Relaxed structures: Ag

Hydrostatic pressure was applied to Ag. The atoms and the lattice relaxed at each pressure.

Ag (Fm-3m), at 1.5 GPa, relaxed in PBEsol (GPAW):
{"group": "Fm-3m", "cell": {"a": 4.035}, "sites": [["Ag", "4a", 0, 0, 0]]}

Ag (Fm-3m), at 1.5 GPa, relaxed in PBE+D3(BJ) (VASP):
{"group": "Fm-3m", "cell": {"a": 4.052}, "sites": [["Ag", "4a", 0, 0, 0]]}

Ag (Fm-3m), at 1.5 GPa, relaxed in LAK (VASP):
{"group": "Fm-3m", "cell": {"a": 4.237}, "sites": [["Ag", "4a", 0, 0, 0]]}

Ag (Fm-3m), at 3 GPa, relaxed in PBEsol (GPAW):
{"group": "Fm-3m", "cell": {"a": 4.019}, "sites": [["Ag", "4a", 0, 0, 0]]}

Ag (Fm-3m), at 3 GPa, relaxed in PBE+D3(BJ) (VASP):
{"group": "Fm-3m", "cell": {"a": 4.036}, "sites": [["Ag", "4a", 0, 0, 0]]}

Ag (Fm-3m), at 3 GPa, relaxed in LAK (VASP):
{"group": "Fm-3m", "cell": {"a": 4.213}, "sites": [["Ag", "4a", 0, 0, 0]]}

Ag (Fm-3m), at 4.5 GPa, relaxed in PBEsol (GPAW):
{"group": "Fm-3m", "cell": {"a": 4.005}, "sites": [["Ag", "4a", 0, 0, 0]]}

Ag (Fm-3m), at 4.5 GPa, relaxed in PBE+D3(BJ) (VASP):
{"group": "Fm-3m", "cell": {"a": 4.02}, "sites": [["Ag", "4a", 0, 0, 0]]}

Ag (Fm-3m), at 4.5 GPa, relaxed in LAK (VASP):
{"group": "Fm-3m", "cell": {"a": 4.19}, "sites": [["Ag", "4a", 0, 0, 0]]}

Ag (Fm-3m), at 6 GPa, relaxed in PBEsol (GPAW):
{"group": "Fm-3m", "cell": {"a": 3.991}, "sites": [["Ag", "4a", 0, 0, 0]]}

Ag (Fm-3m), at 6 GPa, relaxed in PBE+D3(BJ) (VASP):
{"group": "Fm-3m", "cell": {"a": 4.006}, "sites": [["Ag", "4a", 0, 0, 0]]}

Ag (Fm-3m), at 6 GPa, relaxed in LAK (VASP):
{"group": "Fm-3m", "cell": {"a": 4.168}, "sites": [["Ag", "4a", 0, 0, 0]]}

Ag (Fm-3m), at 6 GPa, relaxed in WC (SIESTA):
{"group": "Fm-3m", "cell": {"a": 4.009}, "sites": [["Ag", "4a", 0, 0, 0]]}
